Relaxed structures: MnBi2FeO6

In MnBi2FeO6, a fraction x of the Bi atoms was replaced by Sc. Every composition used one cell of 10 atoms with 2 of these sites, and the atoms and the lattice relaxed.

MnScBiFeO6 (R3), spin-polarized, unstable to distortion according to a learned potential, relaxed in PBEsol (VASP):
{"group": "R3", "cell": {"a": 5.404, "c": 12.987}, "sites": [["Bi", "3a", 0, 0, 0.7405], ["Fe", "3a", 0, 0, 0.9945], ["Mn", "3a", 0, 0, 0.5005], ["O", "9b", 0.0238, 0.3947, 0.2513], ["O", "9b", 0.1028, 0.7442, 0.0758], ["Sc", "3a", 0, 0, 0.2834]]}

MnSc2FeO6 (R-3), spin-polarized, not the ground state, unstable to distortion according to a learned potential, relaxed in PBEsol (VASP):
{"group": "R-3", "cell": {"a": 5.242, "c": 13.234}, "sites": [["Fe", "3a", 0, 0, 0], ["Mn", "3b", 0, 0, 0.5], ["O", "18f", 0.028, 0.3957, 0.2549], ["Sc", "6c", 0, 0, 0.2876]]}
